Crystal record: ScTaZn4 (P63mc)

ScTaZn4 was derived from ScZn2 (P63/mmc) by replacing 50% of the Sc by Ag in an ordered pattern, then replacing Ag by Ta.

The geometry is from r2SCAN (our DFT code, 500 eV cutoff) under symmetry constraints. Values from the hybrid HSE06 (our DFT code) and PBEsol (our DFT code) follow a separate relaxation.

Computing times, on virtual CPUs of a shared Intel Xeon server
Method | k-points | One run
r2SCAN (our DFT code) | 7×7×4 | 2.1 min on 1 CPU
PBEsol (our DFT code) | 7×7×4 | 78 s on 1 CPU
r2SCAN-L (VASP) | 7×7×4 | not given
r2SCAN+SOC (our DFT code) | 7×7×4 | 2.8 min on 2 CPUs
HISS (our DFT code) | 7×7×4 | 2.4 min on 8 CPUs
HSE06 (our DFT code) | 7×7×4 | 2.1 min on 8 CPUs
One run is the wall time to compute the 12-atom cell from scratch, at fixed geometry with those k-points, plus any analysis of its bands, orbitals and charges, which differs between methods.

HSE06 tends to make a metal's bands too wide and its moments too large, so a GGA is often nearer to measurement. The density of states is a broadened average over interpolated bands, and can be 20% or more from the value at the Fermi level itself.

The crystal is hexagonal (P63mc). Its primitive cell in POSCAR format:
ScTaZn4
1.0
5.1157 0 0
-2.5578 4.4303 0
0 0 8.192
Ta Sc Zn
2 2 8
Direct
0.3333 0.6667 0.0661
0.6667 0.3333 0.5661
0.6667 0.3333 0.9325
0.3333 0.6667 0.4325
0 0 0.003
0 0 0.503
0.8279 0.6558 0.2494
0.1721 0.3442 0.7494
0.1721 0.8279 0.7494
0.8279 0.1721 0.2494
0.3442 0.1721 0.2494
0.6558 0.8279 0.7494

Property | Method and value
Formation energy (eV/atom) | r2SCAN gives −0.139, HSE06 gives −0.076, PBEsol gives −0.129
Volume per atom (Å³) | r2SCAN gives 15.47, HSE06 gives 15.90, PBEsol gives 15.17
Bulk modulus (GPa) | r2SCAN gives 123, PBEsol gives 125
Density of states within 0.4 eV of E_F (states/eV per atom) | r2SCAN gives 0.93, HSE06 gives 0.81, PBEsol gives 0.95
Shear modulus (GPa) | r2SCAN gives 69, PBEsol gives 67
Debye temperature from elasticity (K) | r2SCAN gives 373, PBEsol gives 367

It has no band gap in r2SCAN, and the states at the Fermi level are mainly Ta d and Sc d. It has none in HISS or HSE06 either.

At 0 K, PBEsol finds no imaginary vibration at the zone centre.